Relaxed structures: In2GaTe2S2

In In2GaTe2S2, a fraction x of the In atoms was replaced by Al. Every composition used one cell of 14 atoms with 4 of these sites, and the atoms and the lattice relaxed.

In2GaTe2S2 (Pm), unstable to distortion according to a learned potential, relaxed in PBE:
{"group": "Pm", "cell": {"a": 7.576, "b": 4.148, "c": 13.585, "beta": 92.43}, "sites": [["Ga", "1a", 0.3465, 0, 0.642], ["Ga", "1b", 0.8125, 0.5, 0.7192], ["In", "1a", 0.0168, 0, 0.3108], ["In", "1a", 0.647, 0, 0.9917], ["In", "1b", 0.1474, 0.5, 0.9723], ["In", "1b", 0.5243, 0.5, 0.2786], ["S", "1a", 0.9566, 0, 0.6838], ["S", "1b", 0.5011, 0.5, 0.0975], ["S", "1b", 0.5413, 0.5, 0.6412], ["S", "1b", 0.8093, 0.5, 0.896], ["Te", "1a", 0.33, 0, 0.8645], ["Te", "1a", 0.3678, 0, 0.3905], ["Te", "1a", 0.9945, 0, 0.1059], ["Te", "1b", 0.8382, 0.5, 0.406]]}

Al3InGa2Te4S4 (Pm), unstable to distortion according to a learned potential, relaxed in PBE:
{"group": "Pm", "cell": {"a": 6.674, "b": 3.923, "c": 13.957, "beta": 93.12}, "sites": [["Al", "1a", 0.0208, 0, 0.3025], ["Al", "1a", 0.6761, 0, 0.9916], ["Al", "1b", 0.2195, 0.5, 0.9907], ["Ga", "1a", 0.3118, 0, 0.6274], ["Ga", "1b", 0.8311, 0.5, 0.7397], ["In", "1b", 0.403, 0.5, 0.2611], ["S", "1a", 0.9562, 0, 0.6646], ["S", "1b", 0.5065, 0.5, 0.6616], ["S", "1b", 0.5416, 0.5, 0.0776], ["S", "1b", 0.8536, 0.5, 0.905], ["Te", "1a", 0.0387, 0, 0.1063], ["Te", "1a", 0.3297, 0, 0.434], ["Te", "1a", 0.3413, 0, 0.8751], ["Te", "1b", 0.8036, 0.5, 0.3628]]}
